Relaxed structures: SnGe2STe2

In SnGe2STe2, one Sn atom in 4 (next to 3 S and 3 Te) was replaced by Li, In or Bi. All runs used one cell of 24 atoms, in which the atoms and the lattice relaxed.

SnGe2STe2 (Pm), relaxed in optPBE-vdW (VASP):
{"group": "Pm", "cell": {"a": 7.539, "b": 4.207, "c": 10.913, "beta": 91.03}, "sites": [["Ge", "1a", 0.3334, 0, 0.6656], ["Ge", "1a", 0.9717, 0, 0.9895], ["Ge", "1b", 0.2091, 0.5, 0.3551], ["Ge", "1b", 0.5213, 0.5, 0.0116], ["S", "1a", 0.7135, 0, 0.8379], ["S", "1b", 0.4984, 0.5, 0.468], ["Sn", "1a", 0.6439, 0, 0.342], ["Sn", "1b", 0.8205, 0.5, 0.6972], ["Te", "1a", 0.0476, 0, 0.4929], ["Te", "1a", 0.3538, 0, 0.1413], ["Te", "1b", 0.1966, 0.5, 0.8111], ["Te", "1b", 0.8583, 0.5, 0.1457]]}

SnGe2STe2 (Pm), relaxed in r2SCAN+SOC (our DFT code):
{"group": "Pm", "cell": {"a": 7.52, "b": 4.129, "c": 11.061, "beta": 90.66}, "sites": [["Ge", "1a", 0.3265, 0, 0.6648], ["Ge", "1a", 0.9712, 0, 0.9887], ["Ge", "1b", 0.2079, 0.5, 0.3573], ["Ge", "1b", 0.5227, 0.5, 0.0173], ["S", "1a", 0.7248, 0, 0.8435], ["S", "1b", 0.4925, 0.5, 0.4574], ["Sn", "1a", 0.6394, 0, 0.3395], ["Sn", "1b", 0.8216, 0.5, 0.705], ["Te", "1a", 0.0537, 0, 0.4942], ["Te", "1a", 0.3596, 0, 0.1445], ["Te", "1b", 0.1932, 0.5, 0.807], ["Te", "1b", 0.8547, 0.5, 0.1389]]}

SnGe2STe2 (Pm), relaxed in MS1 (VASP):
{"group": "Pm", "cell": {"a": 7.325, "b": 4.141, "c": 10.493, "beta": 90.54}, "sites": [["Ge", "1a", 0.3379, 0, 0.6666], ["Ge", "1a", 0.9753, 0, 0.9901], ["Ge", "1b", 0.2128, 0.5, 0.3493], ["Ge", "1b", 0.5168, 0.5, 0.0071], ["S", "1a", 0.7046, 0, 0.8365], ["S", "1b", 0.5034, 0.5, 0.4739], ["Sn", "1a", 0.6514, 0, 0.3409], ["Sn", "1b", 0.8209, 0.5, 0.6912], ["Te", "1a", 0.0449, 0, 0.4923], ["Te", "1a", 0.3459, 0, 0.1427], ["Te", "1b", 0.1952, 0.5, 0.817], ["Te", "1b", 0.8589, 0.5, 0.1505]]}

SnGe2STe2 (Pm), relaxed in HSE06 (our DFT code):
{"group": "Pm", "cell": {"a": 7.503, "b": 4.127, "c": 10.938, "beta": 90.24}, "sites": [["Ge", "1a", 0.2084, 0, 0.3558], ["Ge", "1a", 0.5259, 0, 0.0155], ["Ge", "1b", 0.3265, 0.5, 0.6625], ["Ge", "1b", 0.9722, 0.5, 0.9881], ["S", "1a", 0.4895, 0, 0.4602], ["S", "1b", 0.7244, 0.5, 0.8446], ["Sn", "1a", 0.8246, 0, 0.7041], ["Sn", "1b", 0.6377, 0.5, 0.3396], ["Te", "1a", 0.1931, 0, 0.8079], ["Te", "1a", 0.8546, 0, 0.1407], ["Te", "1b", 0.0518, 0.5, 0.4946], ["Te", "1b", 0.3593, 0.5, 0.1444]]}

SnGe2STe2 (Pm), relaxed in optB88-vdW (CP2K):
{"group": "Pm", "cell": {"a": 7.571, "b": 4.226, "c": 10.913, "beta": 91.48}, "sites": [["Ge", "1a", 0.339, 0, 0.6672], ["Ge", "1a", 0.9722, 0, 0.9906], ["Ge", "1b", 0.2071, 0.5, 0.3542], ["Ge", "1b", 0.5202, 0.5, 0.0086], ["S", "1a", 0.7085, 0, 0.8365], ["S", "1b", 0.4987, 0.5, 0.4715], ["Sn", "1a", 0.6436, 0, 0.3442], ["Sn", "1b", 0.8169, 0.5, 0.6951], ["Te", "1a", 0.0489, 0, 0.4923], ["Te", "1a", 0.3533, 0, 0.1393], ["Te", "1b", 0.1984, 0.5, 0.8114], ["Te", "1b", 0.8612, 0.5, 0.1472]]}

Li substituting for Sn (next to 3 S and 3 Te) in SnGe2STe2 (Pm), 1 in 4, relaxed in r2SCAN (our DFT code) (doubtful: the result may have an error that comes from the set-up or the analysis):
24
Lattice="0 -8.1553 0 -7.9573 -4.0777 0.0898 0.6098 4.0777 -10.11" pbc="T T T"
Ge -3.405 -2.039 -10.062
Te -0.529 -2.039 -8.567
Te -4.491 -4.08 -8.545
Te -4.491 0.002 -8.545
Te -0.498 2.039 -8.528
Ge -6.269 -6.116 -6.74
Ge -6.234 -2.039 -6.75
Sn -2.362 -4.118 -6.447
Sn -2.362 0.04 -6.447
Te -7.191 -8.173 -5.083
S -3.309 -6.116 -5.054
Te -7.191 -4.06 -5.083
S -3.3 -2.039 -4.987
Ge -5.034 -8.162 -3.354
Ge -5.034 -4.071 -3.354
Sn -1.281 -2.039 -3.188
Li -2.025 -6.116 -2.959
Te -6.156 -10.194 -1.824
Te -6.121 -6.116 -1.79
S -2.109 -8.211 -1.664
S -2.109 -4.022 -1.664
Ge -0.269 -8.159 -0.177
Ge -0.269 -4.074 -0.177
Ge -4.016 -2.039 -0.023

Li substituting for Sn (next to 3 S and 3 Te) in SnGe2STe2 (Pm), 1 in 4, relaxed in PBEsol (our DFT code) (doubtful: the result may have an error that comes from the set-up or the analysis):
24
Lattice="0 -8.1007 0 -7.3393 -4.0503 -0.0773 0.3507 4.0503 -10.0576" pbc="T T T"
Te -4.433 -4.051 -8.655
Te -4.433 0.001 -8.655
Te -0.67 2.025 -8.473
Te -0.651 -2.025 -8.444
Ge -5.765 -2.025 -6.803
Ge -5.724 -6.076 -6.697
Sn -2.318 -4.078 -6.572
Sn -2.318 0.028 -6.572
Te -6.819 -8.136 -5.117
S -3.329 -6.076 -5.081
Te -6.819 -4.015 -5.117
S -3.319 -2.025 -5.076
Ge -4.606 -8.098 -3.446
Ge -4.606 -4.053 -3.446
Sn -1.272 -2.025 -3.241
Li -1.706 -6.076 -3.118
Te -5.794 -10.126 -1.917
Te -5.734 -6.076 -1.867
S -2.132 -8.095 -1.685
S -2.132 -4.056 -1.685
Ge -0.183 -8.083 -0.195
Ge -0.183 -4.068 -0.195
Ge -3.597 -2.025 -0.168
Ge -3.526 -6.076 -0.098

Li substituting for Sn (next to 3 S and 3 Te) in SnGe2STe2 (Pm), 1 in 4, relaxed in optPBE-vdW (VASP) (doubtful: the result may have an error that comes from the set-up or the analysis):
24
Lattice="0 -8.2876 0 -7.8757 -4.1438 0.0265 0.5212 4.1438 -10.2686" pbc="T T T"
Te -4.543 -4.152 -8.737
Te -0.57 -2.072 -8.665
Te -4.543 0.008 -8.737
Te -0.573 2.072 -8.663
Ge -6.192 -6.216 -6.851
Ge -6.193 -2.072 -6.895
Sn -2.395 -4.189 -6.599
Sn -2.395 0.045 -6.599
Te -7.179 -8.31 -5.189
Te -7.179 -4.122 -5.189
S -3.349 -6.216 -5.125
S -3.372 -2.072 -5.108
Ge -4.972 -8.298 -3.454
Ge -4.972 -4.134 -3.454
Sn -1.323 -2.072 -3.264
Li -1.982 -6.216 -3.055
Te -6.136 -10.359 -1.894
Te -6.069 -6.216 -1.857
S -2.155 -8.302 -1.712
S -2.155 -4.13 -1.712
Ge -0.253 -8.277 -0.197
Ge -0.253 -4.154 -0.197
Ge -3.937 -2.072 -0.085
Ge -3.914 -6.216 -0.001

Li substituting for Sn (next to 3 S and 3 Te) in SnGe2STe2 (Pm), 1 in 4, relaxed in r2SCAN+SOC (our DFT code) (doubtful: the result may have an error that comes from the set-up or the analysis):
24
Lattice="0 -8.1684 0 -7.9539 -4.0842 0.0898 0.6095 4.0842 -10.1094" pbc="T T T"
Ge -3.401 -2.042 -10.059
Te -0.522 -2.042 -8.568
Te -4.491 -4.086 -8.542
Te -4.491 0.002 -8.542
Te -0.501 2.042 -8.529
Ge -6.236 -2.042 -6.752
Ge -6.26 -6.126 -6.745
Sn -2.363 -4.124 -6.443
Sn -2.363 0.04 -6.443
Te -7.183 -8.183 -5.086
S -3.304 -6.126 -5.053
Te -7.183 -4.07 -5.086
S -3.303 -2.042 -4.978
Ge -5.028 -8.178 -3.355
Ge -5.028 -4.074 -3.355
Sn -1.289 -2.042 -3.186
Li -2.025 -6.126 -2.956
Te -6.153 -10.211 -1.825
Te -6.11 -6.126 -1.792
S -2.115 -8.223 -1.666
S -2.115 -4.029 -1.666
Ge -0.271 -8.173 -0.182
Ge -0.271 -4.08 -0.182
Ge -4.014 -2.042 -0.017

Li substituting for Sn (next to 3 S and 3 Te) in SnGe2STe2 (Pm), 1 in 4, relaxed in HSE06 (our DFT code) (doubtful: the result may have an error that comes from the set-up or the analysis):
24
Lattice="0 -8.1271 0 -7.8717 -4.0635 0.0852 0.5977 4.0635 -10.0828" pbc="T T T"
Te -4.463 -4.066 -8.539
Te -0.514 -2.032 -8.534
Te -4.463 0.003 -8.539
Te -0.484 2.032 -8.502
Ge -6.165 -6.095 -6.707
Ge -6.139 -2.032 -6.722
Sn -2.346 -4.101 -6.445
Sn -2.346 0.037 -6.445
Te -7.114 -8.142 -5.068
S -3.317 -6.095 -5.052
Te -7.114 -4.048 -5.068
S -3.308 -2.032 -4.979
Ge -4.953 -8.136 -3.352
Ge -4.953 -4.055 -3.352
Sn -1.285 -2.032 -3.177
Li -2.054 -6.095 -2.95
Te -6.075 -10.159 -1.816
Te -6.058 -6.095 -1.789
S -2.126 -8.182 -1.65
S -2.126 -4.008 -1.65
Ge -0.253 -8.128 -0.178
Ge -0.253 -4.062 -0.178
Ge -3.95 -6.095 0.041
Ge -3.931 -2.032 -0.032

Li substituting for Sn (next to 3 S and 3 Te) in SnGe2STe2 (Pm), 1 in 4, relaxed in optB88-vdW (CP2K) (doubtful: the result may have an error that comes from the set-up or the analysis):
24
Lattice="0 -8.3279 0 -7.8824 -4.164 0.0382 0.5361 4.164 -10.3245" pbc="T T T"
Te -4.542 -4.173 -8.804
Te -4.542 0.009 -8.804
Te -0.537 -2.082 -8.697
Te -0.542 2.082 -8.706
Ge -6.15 -2.082 -6.891
Ge -6.14 -6.246 -6.828
Sn -2.414 -4.208 -6.647
Sn -2.414 0.044 -6.647
Te -7.173 -8.355 -5.193
Te -7.173 -4.137 -5.193
S -3.381 -6.246 -5.148
S -3.417 -2.082 -5.144
Ge -4.947 -8.337 -3.456
Ge -4.947 -4.155 -3.456
Sn -1.356 -2.082 -3.277
Li -1.951 -6.246 -3.09
Te -6.138 -10.41 -1.902
Te -6.065 -6.246 -1.86
S -2.192 -8.331 -1.713
S -2.192 -4.161 -1.713
Ge -0.26 -8.312 -0.193
Ge -0.26 -4.18 -0.193
Ge -3.915 -2.082 -0.101
Ge -3.888 -6.246 -0.01

In substituting for Sn (next to 3 S and 3 Te) in SnGe2STe2 (Pm), 1 in 4, relaxed in r2SCAN (our DFT code):
24
Lattice="0 -8.1955 0 -7.5886 -4.0977 -0.0887 0.3534 4.0977 -10.7827" pbc="T T T"
Ge -3.274 2.049 -10.76
Ge -3.288 -2.049 -10.663
Te -4.555 -4.108 -9.299
Te -4.555 0.01 -9.299
Te -0.811 -2.049 -9.247
Te -0.792 2.049 -9.228
Sn -2.485 -4.1 -7.168
Sn -2.485 0.002 -7.168
Ge -5.724 -6.147 -6.982
Ge -5.734 -2.049 -7.033
S -3.613 -6.147 -5.81
S -3.633 -2.049 -5.831
Te -6.98 -8.211 -5.543
Te -6.98 -4.082 -5.543
Ge -4.98 -8.206 -3.622
Ge -4.98 -4.087 -3.622
In -1.246 -6.147 -3.377
Sn -1.246 -2.049 -3.226
Te -5.999 -10.244 -2.062
Te -6.064 -6.147 -2.084
S -2.116 -8.265 -1.727
S -2.116 -4.028 -1.727
Ge -0.295 -8.209 -0.157
Ge -0.295 -4.084 -0.157

In substituting for Sn (next to 3 S and 3 Te) in SnGe2STe2 (Pm), 1 in 4, relaxed in PBEsol (our DFT code):
24
Lattice="0 -8.182 0 -7.2335 -4.091 -0.1187 0.2878 4.091 -10.2244" pbc="T T T"
Te -4.457 -4.102 -8.847
Te -4.457 0.011 -8.847
Te -0.721 -2.046 -8.614
Te -0.715 2.046 -8.591
Ge -5.658 -2.046 -6.915
Ge -5.616 -6.137 -6.776
Sn -2.347 -4.079 -6.733
Sn -2.347 -0.012 -6.733
Te -6.778 -8.204 -5.26
S -3.445 -6.137 -5.302
Te -6.778 -4.069 -5.26
S -3.37 -2.045 -5.248
Ge -4.585 -8.192 -3.517
Ge -4.585 -4.081 -3.517
In -1.333 -6.137 -3.307
Sn -1.268 -2.046 -3.278
Te -5.711 -10.228 -1.948
Te -5.707 -6.136 -1.95
S -2.173 -8.251 -1.661
S -2.173 -4.022 -1.661
Ge -3.463 -2.045 -0.218
Ge -0.148 -8.196 -0.122
Ge -3.488 -6.137 -0.061
Ge -0.148 -4.077 -0.122

In substituting for Sn (next to 3 S and 3 Te) in SnGe2STe2 (Pm), 1 in 4, relaxed in optPBE-vdW (VASP):
24
Lattice="0 -8.3509 0 -7.6248 -4.1755 -0.0503 0.4088 4.1755 -10.7075" pbc="T T T"
Ge -3.282 -2.088 -10.614
Te -4.561 -4.185 -9.228
Te -4.561 0.01 -9.228
Te -0.725 -2.088 -9.11
Te -0.693 2.088 -9.086
Sn -2.442 -4.178 -7.066
Sn -2.442 0.002 -7.066
Ge -5.76 -6.263 -6.96
Ge -5.74 -2.088 -6.999
S -3.58 -6.263 -5.661
S -3.573 -2.088 -5.658
Te -7.012 -8.365 -5.488
Te -7.012 -4.161 -5.488
Ge -4.919 -8.36 -3.577
Ge -4.919 -4.167 -3.577
In -1.298 -6.263 -3.419
Sn -1.264 -2.088 -3.266
Te -5.975 -10.439 -2.002
Te -6.036 -6.263 -2.016
S -2.199 -8.45 -1.725
S -2.199 -4.076 -1.725
Ge -0.279 -8.369 -0.132
Ge -0.279 -4.157 -0.132
Ge -3.654 -2.088 -0.043

In substituting for Sn (next to 3 S and 3 Te) in SnGe2STe2 (Pm), 1 in 4, relaxed in r2SCAN+SOC (our DFT code):
24
Lattice="0 -8.1935 0 -7.5964 -4.0967 -0.0817 0.3639 4.0967 -10.7956" pbc="T T T"
Ge -3.267 2.048 -10.768
Ge -3.284 -2.048 -10.668
Te -4.552 -4.107 -9.307
Te -0.802 -2.048 -9.261
Te -4.552 0.01 -9.307
Te -0.78 2.048 -9.242
Sn -2.487 -4.1 -7.17
Sn -2.487 0.003 -7.17
Ge -5.725 -6.145 -6.993
Ge -5.73 -2.048 -7.033
S -3.614 -6.145 -5.815
S -3.631 -2.048 -5.832
Te -6.971 -8.206 -5.547
Te -6.971 -4.084 -5.547
Ge -4.977 -8.202 -3.619
Ge -4.977 -4.088 -3.619
In -1.255 -6.145 -3.387
Sn -1.249 -2.048 -3.22
Te -5.993 -10.242 -2.062
Te -6.065 -6.145 -2.081
S -2.12 -8.267 -1.724
S -2.12 -4.023 -1.724
Ge -0.299 -8.207 -0.157
Ge -0.299 -4.083 -0.157

In substituting for Sn (next to 3 S and 3 Te) in SnGe2STe2 (Pm), 1 in 4, relaxed in HSE06 (our DFT code):
24
Lattice="0 -8.1791 0 -7.5675 -4.0896 -0.0926 0.3458 4.0896 -10.6858" pbc="T T T"
Ge -3.242 2.045 -10.704
Ge -3.27 -2.045 -10.587
Te -4.557 -4.098 -9.231
Te -4.557 0.009 -9.231
Te -0.801 -2.045 -9.148
Te -0.779 2.045 -9.12
Sn -2.498 -4.093 -7.102
Sn -2.498 0.004 -7.102
Ge -5.719 -6.134 -6.95
Ge -5.715 -2.045 -6.996
S -3.63 -6.134 -5.739
S -3.639 -2.045 -5.75
Te -6.971 -8.194 -5.505
Te -6.971 -4.075 -5.505
Ge -4.958 -8.191 -3.613
Ge -4.958 -4.077 -3.613
In -1.257 -6.134 -3.355
Sn -1.23 -2.045 -3.201
Te -6.04 -6.134 -2.061
Te -5.964 -10.224 -2.032
S -2.135 -8.276 -1.683
S -2.135 -3.992 -1.683
Ge -0.282 -8.199 -0.148
Ge -0.282 -4.07 -0.148

In substituting for Sn (next to 3 S and 3 Te) in SnGe2STe2 (Pm), 1 in 4, relaxed in optB88-vdW (CP2K):
24
Lattice="0 -8.3874 0 -7.6625 -4.1937 -0.0214 0.4512 4.1937 -10.674" pbc="T T T"
Ge -3.277 -2.097 -10.608
Te -4.553 -4.205 -9.194
Te -4.553 0.011 -9.194
Te -0.656 -2.097 -9.054
Te -0.624 2.097 -9.04
Sn -2.434 -4.199 -7.005
Ge -5.789 -2.097 -6.971
Sn -2.434 0.005 -7.005
Ge -5.81 -6.291 -6.924
S -3.564 -6.291 -5.572
S -3.555 -2.097 -5.577
Te -7.028 -8.407 -5.436
Te -7.028 -4.174 -5.436
Ge -4.88 -8.396 -3.541
Ge -4.88 -4.186 -3.541
In -1.323 -6.291 -3.409
Sn -1.298 -2.097 -3.29
Te -5.993 -10.484 -1.98
Te -6.029 -6.291 -1.989
S -2.225 -8.466 -1.742
S -2.225 -4.115 -1.742
Ge -0.263 -8.397 -0.124
Ge -0.263 -4.184 -0.124
Ge -3.693 -2.097 -0.059

Bi substituting for Sn (next to 3 S and 3 Te) in SnGe2STe2 (Pm), 1 in 4, relaxed in r2SCAN (our DFT code):
24
Lattice="0 -8.2733 0 -7.3791 -4.1366 -0.2529 0.1187 4.1366 -11.0818" pbc="T T T"
Ge -3.468 2.068 -11.051
Ge -3.42 -2.068 -11.01
Te -0.975 2.068 -9.651
Te -4.66 -4.141 -9.6
Te -0.989 -2.068 -9.606
Te -4.66 0.004 -9.6
Sn -2.551 -4.15 -7.446
Sn -2.551 0.013 -7.446
Ge -5.874 -6.205 -7.302
Ge -5.815 -2.068 -7.313
S -3.771 -6.205 -6.191
S -3.703 -2.068 -6.197
Te -6.971 -8.31 -5.727
Te -6.971 -4.1 -5.727
Ge -4.817 -8.273 -3.896
Ge -4.817 -4.137 -3.896
Bi -1.403 -6.205 -3.366
Sn -1.27 -2.068 -3.337
Te -5.89 -6.205 -2.363
Te -5.825 -10.342 -2.318
S -1.99 -8.273 -1.758
S -1.99 -4.137 -1.758
Ge -0.127 -8.263 -0.152
Ge -0.127 -4.147 -0.152

Bi substituting for Sn (next to 3 S and 3 Te) in SnGe2STe2 (Pm), 1 in 4, relaxed in PBEsol (our DFT code):
24
Lattice="0 -8.2507 0 -7.1504 -4.1254 -0.2245 0.1359 4.1254 -10.4436" pbc="T T T"
Ge -3.276 -2.063 -10.518
Ge -3.311 2.063 -10.52
Te -4.556 -4.126 -9.082
Te -4.556 0 -9.082
Te -0.901 -2.063 -8.911
Te -0.872 2.063 -8.909
Ge -5.668 -6.188 -7.034
Ge -5.621 -2.063 -6.992
Sn -2.392 -4.128 -6.948
Sn -2.392 0.003 -6.948
S -3.618 -6.188 -5.67
S -3.537 -2.063 -5.614
Te -6.802 -8.27 -5.422
Te -6.802 -4.106 -5.422
Ge -4.537 -8.242 -3.683
Ge -4.537 -4.134 -3.683
Bi -1.394 -6.188 -3.278
Sn -1.302 -2.063 -3.269
Te -5.661 -10.313 -2.125
Te -5.692 -6.188 -2.143
S -2.091 -8.259 -1.668
S -2.091 -4.117 -1.668
Ge -0.075 -4.125 -0.114
Ge -0.075 0 -0.114

Bi substituting for Sn (next to 3 S and 3 Te) in SnGe2STe2 (Pm), 1 in 4, relaxed in optPBE-vdW (VASP):
24
Lattice="0 -8.4155 0 -7.4624 -4.2078 -0.1834 0.2206 4.2078 -10.9679" pbc="T T T"
Ge -3.418 2.104 -10.952
Ge -3.372 -2.104 -10.931
Te -4.656 -4.209 -9.507
Te -4.656 0.001 -9.507
Te -0.899 -2.104 -9.423
Te -0.856 2.104 -9.439
Sn -2.49 -4.218 -7.304
Sn -2.49 0.01 -7.304
Ge -5.865 -6.312 -7.232
Ge -5.795 -2.104 -7.212
S -3.728 -6.312 -6.019
S -3.639 -2.104 -5.977
Te -7.022 -8.447 -5.647
Te -7.022 -4.176 -5.647
Ge -4.798 -8.407 -3.797
Ge -4.798 -4.216 -3.797
Bi -1.404 -6.312 -3.365
Sn -1.264 -2.104 -3.367
Te -5.865 -10.519 -2.218
Te -5.926 -6.312 -2.244
S -2.077 -8.413 -1.786
S -2.077 -4.21 -1.786
Ge -0.129 -8.408 -0.108
Ge -0.129 -4.215 -0.108

Bi substituting for Sn (next to 3 S and 3 Te) in SnGe2STe2 (Pm), 1 in 4, relaxed in r2SCAN+SOC (our DFT code):
24
Lattice="0 -8.305 0 -7.4552 -4.1525 -0.1708 0.2387 4.1525 -10.9466" pbc="T T T"
Ge -3.336 -2.076 -10.853
Ge -3.333 2.076 -10.933
Te -4.586 -4.156 -9.484
Te -4.586 0.003 -9.484
Te -0.881 -2.076 -9.448
Te -0.859 2.076 -9.431
Sn -2.516 -4.154 -7.327
Sn -2.516 0.002 -7.327
Ge -5.797 -6.229 -7.163
Ge -5.742 -2.076 -7.189
S -3.685 -6.229 -6.047
S -3.636 -2.076 -6.033
Te -6.941 -8.344 -5.646
Te -6.941 -4.114 -5.646
Ge -4.869 -8.314 -3.764
Ge -4.869 -4.143 -3.764
Bi -1.398 -6.229 -3.357
Sn -1.247 -2.076 -3.267
Te -5.878 -10.381 -2.198
Te -5.938 -6.229 -2.234
S -2.059 -8.411 -1.707
S -2.059 -4.047 -1.707
Ge -0.201 -8.326 -0.131
Ge -0.201 -4.132 -0.131

Bi substituting for Sn (next to 3 S and 3 Te) in SnGe2STe2 (Pm), 1 in 4, relaxed in optB88-vdW (CP2K):
24
Lattice="0 -8.4513 0 -7.5022 -4.2256 -0.15 0.2719 4.2256 -10.9848" pbc="T T T"
Ge -3.342 -2.113 -10.962
Ge -3.38 2.113 -10.973
Te -4.638 -4.228 -9.526
Te -4.638 0.003 -9.526
Te -0.843 -2.113 -9.418
Te -0.794 2.113 -9.426
Sn -2.477 -4.233 -7.278
Sn -2.477 0.007 -7.278
Ge -5.866 -6.338 -7.231
Ge -5.805 -2.113 -7.205
S -3.721 -6.338 -5.976
S -3.631 -2.113 -5.929
Te -7.028 -8.481 -5.639
Te -7.028 -4.196 -5.639
Ge -4.78 -8.439 -3.767
Ge -4.78 -4.238 -3.767
Bi -1.392 -6.338 -3.379
Sn -1.281 -2.113 -3.384
Te -5.88 -10.564 -2.192
Te -5.941 -6.338 -2.216
S -2.117 -8.441 -1.798
S -2.117 -4.236 -1.798
Ge -0.131 -8.444 -0.092
Ge -0.131 -4.233 -0.092
